Relaxed structures: Al2SeS

Films of Al2SeS with (100) faces were cut to different thicknesses. Each has the bulk's composition, and bare surfaces. Indices refer to the conventional cell of the ordered crystal (Pmn21). The in-plane lattice was held at the bulk's, and all atoms relaxed.

The (100) surface of Al2SeS (Pmn21), 5.6 Å film, relaxed in PBE (GPAW):
12
Lattice="5.807 0 0 0 9.3722 0 0 0 16.7478" pbc="T T F"
Se 2.979 6.47 6.193
S 5.749 2.939 6.338
Al 1.296 1.283 6.711
Al 1.422 8.092 6.709
Se 3.05 1.531 8.374
Al 4.89 3.511 8.374
Al 3.909 5.936 8.374
S 5.703 7.689 8.374
Al 1.296 1.283 10.037
Al 1.422 8.092 10.039
S 5.749 2.939 10.409
Se 2.979 6.47 10.555

The (100) surface of Al2SeS (Pmn21), 7.5 Å film, relaxed in PBE (GPAW):
16
Lattice="5.807 0 0 0 9.3722 0 0 0 18.6217" pbc="T T F"
S 0.115 3.007 5.985
Se 2.379 6.692 6.668
Al 0.993 1.483 7.322
Al 0.99 8.278 7.701
Al 4.699 3.461 7.807
Se 3.387 1.337 7.902
Al 3.543 5.775 8.525
S 5.195 7.457 9.161
S 0.612 2.771 9.461
Al 2.264 1.089 10.097
Se 2.42 6.023 10.72
Al 1.108 8.147 10.814
Al 4.817 3.592 10.92
Al 4.814 6.169 11.299
Se 3.428 2.006 11.954
S 5.692 7.693 12.636

The (100) surface of Al2SeS (Pmn21), 9.4 Å film, relaxed in PBE (GPAW):
20
Lattice="5.807 0 0 0 9.3722 0 0 0 20.4956" pbc="T T F"
Se 2.704 6.426 6.205
S 0.235 3.017 6.385
Al 1.427 1.303 6.979
Al 1.316 8.099 6.989
Al 4.937 3.523 8.305
Al 3.869 5.889 8.259
Se 3.382 1.538 8.359
S 5.376 7.72 8.406
Al 1.842 1.243 10.248
S 0.383 3.069 10.248
Se 2.447 6.228 10.248
Al 0.893 8.152 10.248
Se 3.382 1.538 12.136
S 5.376 7.72 12.09
Al 4.937 3.523 12.19
Al 3.869 5.889 12.236
Al 1.427 1.303 13.516
Al 1.316 8.099 13.507
S 0.235 3.017 14.111
Se 2.704 6.426 14.29

The (100) surface of Al2SeS (Pmn21), 11.2 Å film, relaxed in PBE (GPAW):
24
Lattice="5.807 0 0 0 9.3722 0 0 0 22.3696" pbc="T T F"
S 0.128 3.093 6.239
Se 2.592 6.585 6.315
Al 1.228 1.358 6.939
Al 1.113 8.166 7.144
Se 3.271 1.506 8.215
Al 4.803 3.512 8.159
Al 3.757 5.89 8.313
S 5.295 7.662 8.655
S 0.37 3.025 10.03
Al 1.814 1.18 10.197
Se 2.395 6.147 10.355
Al 0.89 8.109 10.449
Al 4.917 3.423 11.921
Se 3.412 1.461 12.015
Al 3.993 5.866 12.173
S 5.437 7.711 12.339
S 0.512 2.976 13.714
Al 2.05 1.204 14.057
Se 2.536 6.192 14.154
Al 1.004 8.198 14.211
Al 4.694 3.48 15.225
Al 4.578 6.044 15.43
Se 3.215 1.899 16.054
S 5.679 7.779 16.131
